Relaxed structures: MgSc2HfN4

A uniaxial stress strained MgSc2HfN4 along [100]. Positive strain is tensile. Indices refer to the conventional cell of the ordered crystal (P2/m). On the hexagonal axes of the simpler crystal in which Mg and Hf aren't told apart, [100] is of the type <10-10>. The atoms and the rest of the lattice relaxed, so that the only stress is the imposed one.

MgSc2HfN4 (P2/m), relaxed in HISS+SOC:
{"group": "P2/m", "cell": {"a": 5.439, "b": 3.173, "c": 5.456, "beta": 108.94}, "sites": [["Hf", "1e", 0.5, 0.5, 0], ["Mg", "1a", 0, 0, 0], ["N", "2m", 0.2566, 0, 0.7537], ["N", "2n", 0.2589, 0.5, 0.2528], ["Sc", "1f", 0, 0.5, 0.5], ["Sc", "1g", 0.5, 0, 0.5]]}

MgSc2HfN4 (P2/m), +1% uniaxial strain along [100], relaxed in r2SCAN:
{"group": "P2/m", "cell": {"a": 5.478, "b": 3.176, "c": 5.517, "beta": 109.33}, "sites": [["Hf", "1f", 0, 0.5, 0.5], ["Mg", "1a", 0, 0, 0], ["N", "2m", 0.2466, 0, 0.7433], ["N", "2n", 0.2512, 0.5, 0.2584], ["Sc", "1e", 0.5, 0.5, 0], ["Sc", "1g", 0.5, 0, 0.5]]}

MgSc2HfN4 (P2/m), +1% uniaxial strain along [100], relaxed in PBEsol:
{"group": "P2/m", "cell": {"a": 5.451, "b": 3.158, "c": 5.493, "beta": 109.41}, "sites": [["Hf", "1f", 0, 0.5, 0.5], ["Mg", "1a", 0, 0, 0], ["N", "2m", 0.2478, 0, 0.7437], ["N", "2n", 0.2519, 0.5, 0.2587], ["Sc", "1e", 0.5, 0.5, 0], ["Sc", "1g", 0.5, 0, 0.5]]}

MgSc2HfN4 (P2/m), +1% uniaxial strain along [100], relaxed in HISS+SOC:
{"group": "P2/m", "cell": {"a": 5.456, "b": 3.167, "c": 5.494, "beta": 109.24}, "sites": [["Hf", "1f", 0, 0.5, 0.5], ["Mg", "1a", 0, 0, 0], ["N", "2m", 0.2469, 0, 0.743], ["N", "2n", 0.2521, 0.5, 0.2592], ["Sc", "1e", 0.5, 0.5, 0], ["Sc", "1g", 0.5, 0, 0.5]]}

MgSc2HfN4 (P2/m), +2% uniaxial strain along [100], relaxed in r2SCAN:
{"group": "P2/m", "cell": {"a": 5.479, "b": 3.17, "c": 5.572, "beta": 109.65}, "sites": [["Hf", "1f", 0, 0.5, 0.5], ["Mg", "1a", 0, 0, 0], ["N", "2m", 0.2473, 0, 0.7429], ["N", "2n", 0.2505, 0.5, 0.2588], ["Sc", "1e", 0.5, 0.5, 0], ["Sc", "1g", 0.5, 0, 0.5]]}

MgSc2HfN4 (P2/m), +2% uniaxial strain along [100], relaxed in PBEsol:
{"group": "P2/m", "cell": {"a": 5.451, "b": 3.153, "c": 5.547, "beta": 109.71}, "sites": [["Hf", "1f", 0, 0.5, 0.5], ["Mg", "1a", 0, 0, 0], ["N", "2m", 0.2485, 0, 0.7433], ["N", "2n", 0.2512, 0.5, 0.2591], ["Sc", "1e", 0.5, 0.5, 0], ["Sc", "1g", 0.5, 0, 0.5]]}

MgSc2HfN4 (P2/m), +2% uniaxial strain along [100], relaxed in HISS+SOC:
{"group": "P2/m", "cell": {"a": 5.459, "b": 3.161, "c": 5.548, "beta": 109.57}, "sites": [["Hf", "1f", 0, 0.5, 0.5], ["Mg", "1a", 0, 0, 0], ["N", "2m", 0.2477, 0, 0.7426], ["N", "2n", 0.2514, 0.5, 0.2595], ["Sc", "1e", 0.5, 0.5, 0], ["Sc", "1g", 0.5, 0, 0.5]]}

MgSc2HfN4 (P2/m), +3% uniaxial strain along [100], relaxed in r2SCAN:
{"group": "P2/m", "cell": {"a": 5.482, "b": 3.165, "c": 5.626, "beta": 110.0}, "sites": [["Hf", "1f", 0, 0.5, 0.5], ["Mg", "1a", 0, 0, 0], ["N", "2m", 0.2482, 0, 0.7425], ["N", "2n", 0.2496, 0.5, 0.2592], ["Sc", "1e", 0.5, 0.5, 0], ["Sc", "1g", 0.5, 0, 0.5]]}

MgSc2HfN4 (P2/m), +3% uniaxial strain along [100], relaxed in PBEsol:
{"group": "P2/m", "cell": {"a": 5.452, "b": 3.148, "c": 5.601, "beta": 110.04}, "sites": [["Hf", "1f", 0, 0.5, 0.5], ["Mg", "1a", 0, 0, 0], ["N", "2m", 0.2493, 0, 0.7429], ["N", "2n", 0.2503, 0.5, 0.2595], ["Sc", "1e", 0.5, 0.5, 0], ["Sc", "1g", 0.5, 0, 0.5]]}

MgSc2HfN4 (P2/m), +3% uniaxial strain along [100], relaxed in HISS+SOC:
{"group": "P2/m", "cell": {"a": 5.463, "b": 3.156, "c": 5.603, "beta": 109.93}, "sites": [["Hf", "1f", 0, 0.5, 0.5], ["Mg", "1a", 0, 0, 0], ["N", "2m", 0.2485, 0, 0.7423], ["N", "2n", 0.2504, 0.5, 0.2599], ["Sc", "1e", 0.5, 0.5, 0], ["Sc", "1g", 0.5, 0, 0.5]]}

MgSc2HfN4 (P2/m), +3% uniaxial strain along [100], other dimensions held, relaxed in r2SCAN:
{"group": "P2/m", "cell": {"a": 5.496, "b": 3.182, "c": 5.626, "beta": 109.58}, "sites": [["Hf", "1f", 0, 0.5, 0.5], ["Mg", "1a", 0, 0, 0], ["N", "2m", 0.2473, 0, 0.7422], ["N", "2n", 0.2506, 0.5, 0.2596], ["Sc", "1e", 0.5, 0.5, 0], ["Sc", "1g", 0.5, 0, 0.5]]}

MgSc2HfN4 (P2/m), +3% uniaxial strain along [100], other dimensions held, relaxed in PBEsol:
{"group": "P2/m", "cell": {"a": 5.47, "b": 3.164, "c": 5.601, "beta": 109.69}, "sites": [["Hf", "1f", 0, 0.5, 0.5], ["Mg", "1a", 0, 0, 0], ["N", "2m", 0.2485, 0, 0.7426], ["N", "2n", 0.2512, 0.5, 0.26], ["Sc", "1e", 0.5, 0.5, 0], ["Sc", "1g", 0.5, 0, 0.5]]}

MgSc2HfN4 (P2/m), +3% uniaxial strain along [100], other dimensions held, relaxed in HISS+SOC:
{"group": "P2/m", "cell": {"a": 5.473, "b": 3.173, "c": 5.603, "beta": 109.48}, "sites": [["Hf", "1f", 0, 0.5, 0.5], ["Mg", "1a", 0, 0, 0], ["N", "2m", 0.2476, 0, 0.742], ["N", "2n", 0.2515, 0.5, 0.2603], ["Sc", "1e", 0.5, 0.5, 0], ["Sc", "1g", 0.5, 0, 0.5]]}
